Crystal record: Zr2Ge2SO (P4mm)

The starting structure is that of ZrSiS (P4/nmm), with half of the S replaced by O and Si replaced by Ge in one ordered arrangement.

Method
The geometry is from PBE (Quantum ESPRESSO, 60 Ry cutoff) under symmetry constraints. Values from the machine-learned potential MACE-MPA-0 and PBEsol (our DFT code) follow a separate relaxation.

Computing times, on virtual CPUs of a shared Intel Xeon (Granite Rapids) server
Method | k-points | One run
PBE (Quantum ESPRESSO) | 10×10×5 | not given
PBEsol (our DFT code) | 10×10×5 | 24 s on 1 CPU
r2SCAN (VASP) | 10×10×5 | not given
HSE06 (our DFT code) | 6×6×3 | 3.8 min on 1 CPU
MACE-MPA-0 | n/a | under 1 s on 1 CPU
One run is the wall time to compute the 6-atom cell from scratch, at fixed geometry with those k-points, plus any analysis of its bands, orbitals and charges, which differs between methods.

A machine-learned potential finds that this structure, once disturbed, distorts and gains at least 126 meV per atom. The formation energy's elemental references include the S8 molecule.

Properties
Method | Formation energy (eV/atom) | Volume per atom (Å³) | Highest TO phonon at Γ (cm⁻¹)
PBE | −1.253 | 16.35 | n/a
MACE-MPA-0 | −1.255 | 16.18 | 313
PBEsol | −1.357 | 15.67 | n/a

It has no band gap in PBE.

Stability
At 0 K, PBE in our DFT code finds it unstable, with imaginary vibration at the zone centre (down to 114i cm⁻¹).

Structure
The crystal is tetragonal (P4mm). Its primitive cell in extended XYZ format, in Å:
6
Lattice="3.4935 0 0 0 3.4935 0 0 0 8.0397" pbc="T T T"
O 1.747 1.747 5.185
S 0 0 3.098
Ge 0 1.747 7.988
Ge 1.747 0 7.988
Zr 0 0 5.711
Zr 1.747 1.747 2.19